Computed properties of LiTaOsPb (F-43m)

This crystal was built from LiTaOsSi (F-43m) by replacing Si by Pb.

VASP relaxed the cell in r2SCAN, with PBE PAW potentials (Li_sv, Ta_pv, Os, Pb_d), a 520 eV cutoff, Gaussian smearing of 0.02 eV. That geometry also served for the hybrid HSE06 (VASP).

Computing times, on virtual CPUs of a shared Intel Xeon server
Method | k-points | One run
r2SCAN (VASP) | 8×8×8 | not given
mBEEF (VASP) | 8×8×8 | not given
SCAN (GPAW) | 8×8×8 | 90 s on 2 CPUs
HSE06 (VASP) | 4×4×4 | not given
PBE0 (PySCF) | 4×4×4 | not given
RPA@r2SCAN (VASP) | n/a | not given
One run is the wall time to compute the 4-atom cell from scratch, at fixed geometry with those k-points, plus any analysis of its bands, orbitals and charges, which differs between methods. The RPA's time for a cell covers about twenty starts of its program, on the primitive cell and several k-meshes, which count as one run.

Spin-orbit coupling is left out of the gap, though the crystal holds Os and Pb. A mobility here is the drift mobility that phonons alone allow, with no impurities, defects or alloy disorder; a Hall mobility can be 0.6 to 2 times that. It is from the Boltzmann equation at the r2SCAN geometry, with bands fitted to a separate HSE06 run and spin–orbit coupling added. The phonons and couplings are PBEsol's, as the program for them takes no meta-GGA. The phonons are adjusted to match the speeds of sound and zone-centre vibrations of r2SCAN (VASP), and PBEsol's permittivity is lowered by a rule tuned to measured ones. In tests with r2SCAN the mobility was 0.7 to 1.2 times the highest measured one for the purest crystals (Si, Ge, GaAs and InP). Across 33 crystals this ratio was typically 1.3, as it was with PBEsol, and between 0.8 and 5 in four cases out of five. A change of under about 10% can be numerical. For electrons, two kinds of valley lie so close in energy that HSE06's usual error could change the mobility greatly.

The crystal is cubic (F-43m). Its primitive cell in POSCAR format:
LiTaOsPb
1.0
0 3.2041 3.2041
3.2041 0 3.2041
3.2041 3.2041 0
Li Pb Ta Os
1 1 1 1
Direct
0 0 0
0.25 0.25 0.25
0.75 0.75 0.75
0.5 0.5 0.5

Band gap (eV): r2SCAN gives 0.94, HSE06 gives 1.32
Formation energy (eV/atom): r2SCAN gives −0.040
Volume per atom (Å³): r2SCAN gives 16.45
Electron mobility at 300 K (mean over directions), in cm²/(V s): r2SCAN gives 135

In r2SCAN the gap is indirect; the valence edge is mainly Os d and Ta d; the conduction edge is mainly Ta d. PBE0 typically makes a semiconductor's gap 0.5 eV too wide. The hybrid PBE0 in the program PySCF disagrees on the band gap, giving 1.98 eV.

At 0 K, r2SCAN finds no imaginary vibration at the zone centre. The RPA's numerical error is about 5 meV per atom in a crystal with a clear gap and 15 in one without, or at times three times that, so it doesn't resolve smaller differences. In RPA@r2SCAN (VASP), at the r2SCAN geometry, this crystal's formation energy from the elements is −0.014 eV/atom.